Relaxed structures from a DFT study of Au on Hf's site in HfO2 (P42/nmc)

They can include metastable forms and reference structures, such as a clean host or a free molecule. Learned potentials proposed many of the starting structures, and made any amorphous part.

A periodic cell (AuHf19O40, charge -3), relaxed in HSE06:
60
Lattice="3.5764 7.1528 -5.2019 3.5764 7.1528 5.2019 7.1528 -3.5764 -5.2019" pbc="T T T"
O 9.8 2.382 -8.14
O 8.183 4.552 -7.504
Hf 6.363 4.469 -6.44
Hf 9.896 4.533 -6.401
O 6.518 2.644 -5.595
O 9.576 2.719 -5.592
O 9.747 6.334 -5.478
O 13.53 9.701 -5.486
O 6.336 6.298 -5.449
O 8.016 8.131 -4.994
O 4.73 4.392 -4.901
O 8.072 0.825 -4.837
O 8.021 4.538 -4.839
O 11.314 8.112 -4.841
Hf 8.063 -1.024 -3.934
Hf 8.048 2.682 -3.9
Hf 4.446 6.202 -3.917
Hf 11.56 6.306 -3.884
Hf 8.033 6.385 -3.933
Hf 11.625 9.834 -3.864
Hf 8.075 9.889 -3.919
Hf 4.329 2.67 -3.821
O 6.204 2.671 -2.95
O 6.322 -0.662 -2.863
O 9.892 2.697 -2.948
O 6.265 6.036 -2.937
O 9.774 6.031 -2.86
O 6.255 10.063 -2.938
O 9.873 10.145 -2.943
O 2.563 2.645 -2.775
O 4.229 7.975 -2.544
O 8.295 8.124 -2.545
O 4.436 1.018 -2.312
O 4.393 4.355 -2.292
O 11.491 7.969 -2.299
O 8.129 11.747 -2.291
O 8.074 1.131 -2.2
O 8.023 4.239 -2.206
Hf 6.204 4.516 -1.394
Hf 6.319 11.577 -1.394
Hf 2.684 0.893 -1.287
Hf 6.256 0.999 -1.331
Hf 9.841 4.362 -1.332
Au 6.262 8.049 -1.267
Hf 2.582 4.471 -1.237
Hf 9.777 7.981 -1.198
O 6.136 2.814 -0.288
O 9.922 6.179 -0.274
O 2.606 2.642 -0.246
O 6.335 5.985 -0.023
O 6.182 10.11 -0.022
O 0.923 0.806 0.207
O 4.211 4.55 0.303
O 8.347 4.403 0.354
O 4.243 8.039 0.373
O 8.275 8.055 0.374
Hf 8.114 6.208 1.313
Hf 4.616 6.272 1.381
O 6.382 6.302 2.426
O 4.508 7.932 2.888

A periodic cell (AuHf19O40, charge -3), relaxed in HSE06:
60
Lattice="3.5764 7.1528 -5.2019 3.5764 7.1528 5.2019 7.1528 -3.5764 -5.2019" pbc="T T T"
O 9.73 2.318 -8.214
O 8.084 4.883 -7.285
Hf 6.307 4.533 -6.388
Hf 9.806 4.661 -6.286
O 9.409 2.766 -5.63
O 6.311 2.712 -5.519
O 13.573 9.709 -5.549
O 6.312 6.398 -5.433
O 9.682 6.516 -5.258
O 11.781 7.832 -5.086
O 7.917 0.978 -4.99
O 7.775 8.366 -5.025
O 4.756 4.523 -4.871
O 8.02 4.63 -4.715
O 4.479 8.035 -4.663
O 11.134 4.419 -4.639
Hf 11.662 9.616 -4.065
Hf 8.103 -0.767 -4.029
Hf 4.438 2.679 -4.041
Hf 8.057 2.768 -3.877
Hf 7.914 6.591 -3.947
Hf 4.452 6.229 -3.818
Hf 8.274 9.957 -3.825
Hf 11.347 6.186 -3.688
O 9.909 2.552 -3.018
O 6.193 2.628 -2.903
O 6.317 5.963 -2.855
O 10.088 10.181 -2.901
O 6.474 -0.919 -2.704
O 9.547 6.066 -2.681
O 8.306 8.245 -2.612
O 8.046 0.999 -2.442
O 4.329 4.251 -2.368
O 11.42 7.923 -2.44
O 8.212 11.744 -2.39
O 4.537 0.814 -2.326
O 8.012 4.013 -2.015
O 4.236 7.353 -2.024
Hf 6.289 11.616 -1.513
Hf 6.324 0.94 -1.436
Hf 2.706 0.96 -1.378
Hf 6.116 4.468 -1.397
Au 5.686 8.55 -1.371
Hf 2.545 4.602 -1.341
Hf 9.77 4.44 -1.154
Hf 9.72 7.997 -1.163
O 2.229 2.762 -0.623
O 6.928 9.928 -0.649
O 6.315 2.654 -0.221
O 9.925 6.225 -0.174
O 6.418 5.883 0.02
O 4.301 4.515 0.113
O 8.29 7.956 0.357
O 8.481 4.351 0.588
Hf 4.606 6.208 1.297
Hf 8.067 6.195 1.398
O 2.788 3.143 1.923
O 6.167 9.558 1.973
O 6.248 6.474 2.395
O 4.376 8.1 3.037

A periodic cell (AuHf19O40, charge +3), relaxed in DD-RSH-CAM:
60
Lattice="3.5764 7.1528 -5.2019 3.5764 7.1528 5.2019 7.1528 -3.5764 -5.2019" pbc="T T T"
O 9.922 2.917 -8.043
O 7.894 4.418 -7.625
Hf 6.107 4.462 -6.619
Hf 9.536 4.485 -6.484
O 6.287 2.79 -5.475
O 6.155 6.183 -5.525
O 13.426 9.843 -5.457
O 9.842 2.676 -5.403
O 9.764 6.298 -5.42
O 7.978 0.973 -5.003
O 8.078 4.504 -4.984
O 11.769 7.997 -4.969
O 7.93 8.054 -4.956
Hf 4.426 6.154 -4.068
Hf 7.962 -0.802 -4.041
Hf 4.52 2.614 -3.969
Hf 8.063 9.826 -3.971
Hf 7.996 2.722 -3.94
Hf 8.117 6.29 -3.92
Hf 11.639 9.86 -3.898
Hf 11.657 6.365 -3.761
O 6.309 -1.163 -2.855
O 2.757 2.673 -2.864
O 6.178 6.568 -2.93
O 6.151 9.563 -2.876
O 9.811 9.751 -2.895
O 6.263 2.707 -2.816
O 9.74 2.665 -2.794
O 9.861 6.4 -2.842
O 7.899 11.532 -2.483
O 8.006 0.779 -2.404
O 4.539 4.589 -2.447
O 8.014 4.611 -2.421
O 11.747 8.117 -2.386
O 4.458 0.747 -2.322
O 8.085 8.062 -2.334
Au 6.334 8.039 -1.601
Hf 2.8 4.538 -1.351
Hf 6.237 0.857 -1.334
Hf 6.283 4.443 -1.291
Hf 9.781 4.464 -1.325
Hf 6.173 11.574 -1.279
Hf 2.657 0.914 -1.243
Hf 9.904 8.082 -1.242
O 4.489 8.063 -0.978
O 6.495 6.45 -0.412
O 6.456 9.597 -0.364
O 6.27 2.616 -0.255
O 2.695 2.795 -0.258
O 9.975 6.197 -0.306
O 7.91 11.539 0.134
O 4.613 4.515 0.171
O 7.998 4.466 0.192
O 1 0.893 0.377
O 8.491 8.009 0.389
O 4.444 8.066 0.41
Hf 8.016 6.266 1.281
Hf 4.341 6.169 1.368
O 6.172 6.186 2.238
O 4.435 8.065 2.87

A periodic cell (AuHf19O40, charge +2, net moment 1 μB), relaxed in DD-RSH-CAM:
60
Lattice="3.5764 7.1528 -5.2019 3.5764 7.1528 5.2019 7.1528 -3.5764 -5.2019" pbc="T T T"
O 9.941 2.934 -8.054
O 7.902 4.402 -7.633
Hf 6.114 4.465 -6.616
Hf 9.538 4.508 -6.495
O 6.138 6.212 -5.603
O 6.323 2.755 -5.518
O 9.742 6.318 -5.466
O 13.46 9.825 -5.459
O 9.813 2.707 -5.414
O 4.431 4.381 -5.07
O 7.997 0.962 -5.001
O 8.053 4.519 -5.004
O 11.661 8.089 -4.982
O 7.928 8.063 -4.938
Hf 4.472 6.135 -4.06
Hf 7.987 -0.797 -4.003
Hf 7.99 2.741 -3.963
Hf 8.062 9.863 -3.98
Hf 4.477 2.625 -3.942
Hf 8.152 6.29 -3.91
Hf 11.658 9.9 -3.889
Hf 11.733 6.412 -3.824
O 6.231 6.24 -2.984
O 6.308 -1.183 -2.886
O 6.255 2.719 -2.859
O 9.916 6.347 -2.879
O 9.808 9.745 -2.919
O 2.736 2.632 -2.775
O 9.731 2.644 -2.816
O 6.177 9.62 -2.802
O 7.903 11.541 -2.468
O 7.99 0.78 -2.388
O 4.46 4.526 -2.441
O 8.066 4.548 -2.427
O 11.758 8.127 -2.401
O 4.459 0.752 -2.325
O 8.102 7.961 -2.343
Au 6.338 8.023 -1.575
Hf 6.268 4.527 -1.368
Hf 6.23 0.921 -1.31
Hf 9.794 4.443 -1.336
Hf 2.767 4.541 -1.299
Hf 9.904 8.064 -1.272
Hf 6.164 11.56 -1.274
Hf 2.668 0.942 -1.224
O 4.48 8.085 -0.967
O 6.487 6.409 -0.419
O 6.194 2.689 -0.29
O 10.004 6.195 -0.317
O 2.693 2.798 -0.208
O 6.275 9.801 -0.143
O 4.563 4.546 0.164
O 8.034 4.468 0.174
O 8.447 8.03 0.364
O 4.408 8.076 0.432
O 1.06 0.895 0.461
Hf 8.027 6.264 1.262
Hf 4.341 6.181 1.382
O 6.197 6.133 2.182
O 4.458 7.98 2.904

A periodic cell (AuHf19O40, charge +1), relaxed in DD-RSH-CAM:
60
Lattice="3.5764 7.1528 -5.2019 3.5764 7.1528 5.2019 7.1528 -3.5764 -5.2019" pbc="T T T"
O 9.825 2.866 -8.108
O 9.946 6.113 -7.915
O 7.993 4.534 -7.529
Hf 9.831 4.401 -6.547
Hf 6.245 4.551 -6.452
Hf 9.886 7.906 -6.313
O 13.219 9.886 -5.551
O 6.052 2.707 -5.517
O 10.038 2.657 -5.515
O 6.312 6.356 -5.489
O 9.924 6.092 -5.295
O 8.047 0.977 -4.994
O 8.045 4.388 -4.995
O 4.425 4.654 -5.025
O 11.664 7.951 -4.911
O 8.231 8.004 -4.788
Hf 4.435 2.88 -4.007
Hf 11.625 9.835 -4.028
Hf 8.064 -0.797 -3.901
Hf 8.033 6.161 -3.9
Hf 8.05 2.682 -3.818
Hf 4.511 6.319 -3.816
Hf 8.009 9.775 -3.817
Hf 4.575 -0.912 -3.721
Hf 11.523 6.278 -3.72
O 9.895 2.521 -2.974
O 6.204 2.846 -2.976
O 6.288 5.906 -3.005
O 6.232 10.189 -3.004
O 2.707 2.589 -2.909
O 9.848 9.651 -2.906
O 9.727 6.407 -2.714
O 7.94 0.984 -2.352
O 8.159 4.382 -2.354
O 4.356 4.461 -2.423
O 8.166 11.632 -2.425
O 11.681 7.985 -2.327
O 4.589 0.755 -2.224
O 4.718 8.013 -2.142
O 7.802 8.083 -2.139
Hf 2.685 0.895 -1.46
Hf 6.252 4.377 -1.453
Hf 6.271 11.717 -1.452
Hf 2.699 4.39 -1.25
Hf 9.844 8.117 -1.345
Hf 9.788 4.612 -1.111
Au 6.259 8.047 -0.844
O 6.025 6.149 -0.451
O 6.49 9.945 -0.449
O 2.629 2.585 -0.286
O 6.45 2.632 -0.348
O 9.746 6.426 -0.092
O 4.514 4.287 0.177
O 8.005 4.568 0.29
O 0.709 0.936 0.416
O 7.751 8.03 0.443
O 4.762 8.064 0.439
Hf 4.509 6.061 1.194
O 6.236 6.355 2.292
O 4.357 8.191 2.981

A periodic cell (AuHf19O40, net moment 1 μB), relaxed in DD-RSH-CAM:
60
Lattice="3.5764 7.1528 -5.2019 3.5764 7.1528 5.2019 7.1528 -3.5764 -5.2019" pbc="T T T"
O 9.814 2.785 -7.986
O 8.064 4.649 -7.424
Hf 6.318 4.461 -6.397
Hf 9.941 4.49 -6.439
O 6.321 6.336 -5.565
O 6.103 2.649 -5.476
O 9.863 2.684 -5.417
O 9.752 6.264 -5.352
O 13.327 9.808 -5.426
O 4.5 4.571 -4.99
O 8.028 8.133 -4.964
O 8.017 0.973 -4.921
O 7.996 4.44 -4.865
O 11.632 7.943 -4.885
Hf 4.453 2.753 -4
Hf 7.968 6.328 -3.966
Hf 11.662 9.785 -3.969
Hf 8.135 -0.841 -3.937
Hf 8.104 2.706 -3.775
Hf 4.446 6.255 -3.827
Hf 8.137 9.83 -3.836
Hf 4.641 -0.932 -3.721
Hf 11.463 6.235 -3.72
O 6.321 10.219 -3.075
O 6.257 5.882 -3.034
O 9.93 2.613 -2.858
O 6.221 2.754 -2.908
O 9.922 9.777 -2.824
O 6.433 -0.969 -2.723
O 9.68 6.298 -2.739
O 4.618 0.843 -2.352
O 4.309 4.357 -2.41
O 7.97 8.079 -2.39
O 8.239 11.712 -2.405
O 8.043 1.012 -2.288
O 11.626 7.946 -2.304
O 8.098 4.278 -2.209
O 4.698 8.04 -2.151
Hf 2.746 0.914 -1.476
Hf 6.191 4.375 -1.454
Hf 6.37 11.683 -1.441
Hf 9.792 8.038 -1.299
Hf 6.328 0.864 -1.219
Hf 2.635 4.496 -1.216
Hf 9.812 4.503 -1.131
Au 6.281 8.014 -0.899
O 5.908 6.141 -0.495
O 6.591 9.911 -0.522
O 2.465 2.642 -0.413
O 6.36 2.664 -0.236
O 9.825 6.329 -0.13
O 4.415 4.35 0.192
O 7.916 7.943 0.255
O 8.061 4.515 0.379
O 4.328 8.081 0.406
O 0.73 0.876 0.457
Hf 4.506 6.149 1.221
O 6.243 9.612 2.128
O 6.283 6.49 2.151
O 4.388 8.164 3.023

A periodic cell (AuHf19O40, charge -1), relaxed in DD-RSH-CAM:
60
Lattice="3.5764 7.1528 -5.2019 3.5764 7.1528 5.2019 7.1528 -3.5764 -5.2019" pbc="T T T"
O 9.683 2.57 -8.039
O 8.03 4.551 -7.526
Hf 9.841 4.497 -6.564
Hf 6.278 4.472 -6.417
O 6.542 6.323 -5.613
O 6.406 2.685 -5.496
O 9.971 2.737 -5.5
O 13.438 9.787 -5.471
O 9.901 6.193 -5.415
O 8.139 0.888 -4.882
O 8.092 4.445 -4.896
O 4.661 4.537 -4.947
O 11.629 7.998 -4.881
O 8.28 8.065 -4.713
Hf 8.033 -1.034 -3.971
Hf 4.417 2.73 -3.922
Hf 7.968 2.659 -3.851
Hf 7.913 6.222 -3.894
Hf 4.306 6.274 -3.87
Hf 11.536 9.816 -3.946
Hf 8.009 9.866 -3.877
Hf 11.433 6.279 -3.795
O 6.134 5.973 -3.027
O 6.201 10.146 -3.033
O 9.844 2.633 -2.922
O 6.19 2.814 -2.907
O 6.29 -0.79 -2.796
O 9.674 6.296 -2.788
O 9.807 9.76 -2.84
O 4.266 8.013 -2.607
O 4.281 4.368 -2.373
O 8.148 11.737 -2.391
O 8.023 4.401 -2.288
O 11.563 7.868 -2.267
O 4.485 0.988 -2.177
O 7.971 1.115 -2.24
O 7.848 8.044 -2.109
Hf 2.577 0.895 -1.468
Hf 6.114 4.436 -1.456
Hf 6.255 11.668 -1.465
Hf 9.758 4.437 -1.274
Hf 6.232 0.867 -1.197
Hf 2.579 4.498 -1.225
Hf 9.735 8.02 -1.237
Au 6.288 8.067 -0.871
O 6.613 9.953 -0.453
O 2.717 2.62 -0.351
O 6.327 6.147 -0.352
O 6.351 2.738 -0.273
O 9.972 6.195 -0.245
O 0.99 0.791 0.125
O 4.469 4.446 0.213
O 4.628 8.099 0.211
O 8.238 4.466 0.356
O 8.463 8.036 0.501
Hf 4.464 6.229 1.245
Hf 8.113 6.242 1.357
O 6.268 6.454 2.202
O 6.177 9.651 2.161
O 4.32 8.058 2.771

A periodic cell (AuHf19O40, charge -2, net moment 1 μB), relaxed in DD-RSH-CAM:
60
Lattice="3.5764 7.1528 -5.2019 3.5764 7.1528 5.2019 7.1528 -3.5764 -5.2019" pbc="T T T"
O 9.922 2.704 -8.035
O 8.161 4.551 -7.488
Hf 6.374 4.473 -6.453
Hf 9.973 4.483 -6.481
O 6.38 2.635 -5.573
O 9.57 2.716 -5.541
O 6.214 6.324 -5.456
O 9.759 6.291 -5.498
O 13.39 9.71 -5.43
O 7.999 8.077 -5.051
O 8.041 0.83 -4.872
O 4.622 4.429 -4.922
O 7.935 4.53 -4.852
O 11.247 8.153 -4.81
Hf 4.383 2.697 -3.865
Hf 8.057 2.702 -3.916
Hf 4.549 6.218 -3.908
Hf 11.577 6.331 -3.934
Hf 8.09 6.361 -3.94
Hf 8.148 9.832 -3.937
Hf 8.16 -0.935 -3.838
Hf 11.736 9.859 -3.823
O 6.22 2.659 -2.958
O 9.916 10.09 -2.951
O 6.333 -0.872 -2.879
O 9.853 2.601 -2.904
O 6.323 6.029 -2.938
O 6.366 10.058 -2.931
O 2.608 2.555 -2.847
O 9.836 6.09 -2.846
O 8.307 8.103 -2.599
O 4.508 0.917 -2.404
O 8.056 0.932 -2.252
O 4.392 4.386 -2.317
O 11.616 8.033 -2.321
O 4.605 8.074 -2.282
O 8.171 11.762 -2.296
O 8.067 4.242 -2.239
Hf 2.751 0.881 -1.364
Hf 6.254 4.501 -1.403
Hf 6.357 11.632 -1.432
Hf 6.269 0.959 -1.31
Hf 9.83 7.998 -1.297
Hf 9.843 4.407 -1.244
Hf 2.643 4.467 -1.169
Au 6.328 8.061 -1.075
O 6.03 2.783 -0.365
O 2.552 2.607 -0.277
O 9.736 6.254 -0.296
O 6.203 6.057 -0.117
O 6.109 10.113 -0.105
O 8.052 8.083 0.224
O 8.156 4.421 0.321
O 4.187 4.516 0.334
O 0.716 0.868 0.383
O 4.172 8.034 0.444
Hf 8.134 6.224 1.301
Hf 4.574 6.255 1.407
O 6.381 6.307 2.374
O 4.483 7.843 3.004

A periodic cell (AuHf19O40, charge -3), relaxed in DD-RSH-CAM:
60
Lattice="3.5764 7.1528 -5.2019 3.5764 7.1528 5.2019 7.1528 -3.5764 -5.2019" pbc="T T T"
O 9.8 2.379 -8.145
O 8.178 4.555 -7.499
Hf 6.359 4.471 -6.44
Hf 9.891 4.53 -6.399
O 6.516 2.647 -5.597
O 9.578 2.716 -5.593
O 6.339 6.298 -5.453
O 9.749 6.332 -5.481
O 13.533 9.705 -5.492
O 8.013 8.128 -4.991
O 4.731 4.398 -4.894
O 8.072 0.827 -4.837
O 8.021 4.536 -4.839
O 11.311 8.112 -4.835
Hf 8.06 -1.02 -3.936
Hf 8.048 2.682 -3.9
Hf 4.446 6.206 -3.917
Hf 11.565 6.306 -3.885
Hf 8.037 6.381 -3.935
Hf 11.625 9.834 -3.863
Hf 8.075 9.884 -3.919
Hf 4.334 2.673 -3.819
O 6.317 -0.661 -2.87
O 6.207 2.671 -2.949
O 9.889 2.697 -2.947
O 6.266 6.034 -2.939
O 9.779 6.03 -2.867
O 6.254 10.063 -2.94
O 9.873 10.148 -2.948
O 2.567 2.642 -2.779
O 4.215 7.979 -2.546
O 8.308 8.12 -2.547
O 4.436 1.021 -2.308
O 4.395 4.356 -2.288
O 11.495 7.966 -2.294
O 8.127 11.746 -2.287
O 8.072 1.129 -2.197
O 8.026 4.242 -2.203
Hf 6.207 4.512 -1.395
Hf 6.317 11.581 -1.395
Hf 2.684 0.893 -1.288
Hf 6.254 0.995 -1.33
Hf 9.843 4.366 -1.331
Au 6.262 8.048 -1.269
Hf 2.585 4.469 -1.237
Hf 9.782 7.984 -1.196
O 6.133 2.81 -0.293
O 9.921 6.182 -0.277
O 2.603 2.641 -0.25
O 6.331 5.974 -0.021
O 6.186 10.121 -0.021
O 0.926 0.809 0.21
O 4.21 4.544 0.309
O 8.351 4.403 0.36
O 4.243 8.038 0.374
O 8.275 8.056 0.374
Hf 8.109 6.209 1.312
Hf 4.611 6.268 1.383
O 6.379 6.305 2.421
O 4.508 7.929 2.891

A periodic cell (AuHf19O40, charge -3), relaxed in DD-RSH-CAM:
60
Lattice="3.5764 7.1528 -5.2019 3.5764 7.1528 5.2019 7.1528 -3.5764 -5.2019" pbc="T T T"
O 9.727 2.312 -8.218
O 8.081 4.882 -7.284
Hf 6.302 4.534 -6.39
Hf 9.803 4.653 -6.287
O 9.413 2.762 -5.629
O 13.568 9.714 -5.551
O 6.308 2.715 -5.522
O 6.316 6.395 -5.436
O 9.685 6.508 -5.266
O 11.772 7.842 -5.079
O 7.917 0.979 -4.991
O 7.775 8.355 -5.02
O 4.758 4.529 -4.867
O 8.02 4.622 -4.72
O 4.479 8.037 -4.663
O 11.14 4.422 -4.642
Hf 11.656 9.623 -4.063
Hf 8.098 -0.765 -4.037
Hf 4.438 2.685 -4.042
Hf 8.056 2.764 -3.876
Hf 7.921 6.579 -3.949
Hf 4.45 6.233 -3.815
Hf 8.264 9.95 -3.828
Hf 11.352 6.188 -3.689
O 6.356 10.288 -3.27
O 9.907 2.551 -3.019
O 6.194 2.628 -2.905
O 6.316 5.96 -2.862
O 10.077 10.181 -2.909
O 6.471 -0.916 -2.708
O 9.556 6.065 -2.688
O 8.319 8.239 -2.618
O 8.046 0.998 -2.439
O 4.333 4.258 -2.363
O 11.424 7.921 -2.434
O 8.206 11.743 -2.39
O 4.536 0.814 -2.321
O 8.014 4.018 -2.017
O 4.228 7.363 -2.03
Hf 6.289 11.621 -1.512
Hf 6.322 0.938 -1.435
Hf 2.707 0.957 -1.376
Hf 6.12 4.467 -1.396
Au 5.702 8.536 -1.366
Hf 2.549 4.6 -1.342
Hf 9.772 4.443 -1.155
Hf 9.723 8.001 -1.164
O 2.235 2.762 -0.62
O 6.922 9.942 -0.639
O 6.31 2.652 -0.227
O 9.924 6.228 -0.18
O 6.416 5.873 0.027
O 4.301 4.515 0.12
O 8.302 7.961 0.365
O 8.482 4.355 0.585
Hf 4.603 6.207 1.301
Hf 8.064 6.197 1.401
O 6.17 9.561 1.978
O 6.246 6.476 2.394
O 4.378 8.103 3.039

A periodic cell (AuHf19O40, charge -2, net moment 1 μB), relaxed in HSE06:
60
Lattice="3.5764 7.1528 -5.2019 3.5764 7.1528 5.2019 7.1528 -3.5764 -5.2019" pbc="T T T"
O 9.756 2.433 -8.147
O 8.054 4.482 -7.53
Hf 9.838 4.518 -6.501
Hf 6.297 4.476 -6.376
O 9.718 2.727 -5.568
O 13.64 9.736 -5.562
O 6.524 2.649 -5.539
O 6.386 6.334 -5.476
O 9.934 6.265 -5.496
O 8.158 0.838 -4.855
O 4.754 4.423 -4.873
O 8.052 4.534 -4.875
O 11.523 8.095 -4.89
O 8.228 8.069 -4.817
Hf 8.007 -0.995 -3.941
Hf 8.038 2.667 -3.916
Hf 4.372 6.258 -3.939
Hf 11.535 6.296 -3.9
Hf 7.971 9.873 -3.909
Hf 4.365 2.685 -3.799
Hf 7.933 6.297 -3.838
Hf 11.509 9.808 -3.825
O 9.872 2.709 -2.957
O 6.241 2.759 -2.903
O 6.15 6.035 -2.926
O 9.758 6.239 -2.874
O 6.195 10.068 -2.934
O 6.26 -0.723 -2.84
O 2.559 2.638 -2.827
O 9.746 9.814 -2.827
O 4.216 7.992 -2.602
O 4.346 4.335 -2.299
O 8.038 4.433 -2.254
O 7.905 8.021 -2.279
O 11.508 7.972 -2.29
O 8.124 11.705 -2.322
O 4.458 1.096 -2.199
O 8.026 1.121 -2.245
Hf 2.613 0.907 -1.362
Hf 6.157 4.458 -1.428
Hf 6.263 11.597 -1.397
Hf 9.826 4.403 -1.312
Hf 2.564 4.465 -1.254
Hf 9.697 8.033 -1.28
Hf 6.249 0.961 -1.243
Au 6.182 8.029 -1.069
O 2.73 2.618 -0.251
O 9.912 6.226 -0.294
O 6.282 2.808 -0.223
O 6.41 5.975 -0.099
O 6.315 10.038 -0.113
O 0.941 0.863 0.148
O 4.461 8.015 0.222
O 4.319 4.512 0.274
O 8.423 4.364 0.388
O 8.355 8.061 0.445
Hf 4.558 6.246 1.334
Hf 8.094 6.187 1.267
O 6.334 6.38 2.36
O 4.435 8.028 2.792
